Relaxed structures: CaAg2GeSSe3

In CaAg2GeSSe3, every Ge atom was replaced by Si, Ti, Sn or Pb. Each began in the structure of CaAg2GeSSe3, and the atoms and the lattice relaxed within its symmetry.

CaAg2GeSSe3 (P1), relaxed in PBEsol (VASP):
8
Lattice="6.1423 0.1098 0.2773 -2.329 5.714 -0.154 -2.0583 -2.6869 5.1982" pbc="T T T"
Ag -0.003 0.007 0.014
Ge 1.104 3.507 0.963
S 3.329 3.592 1.005
Se 2.572 0 1.071
Ag 4.369 1.461 2.18
Se 0.308 2.451 2.927
Ca 1.387 -0.579 3.796
Se -1.66 -0.356 4.204
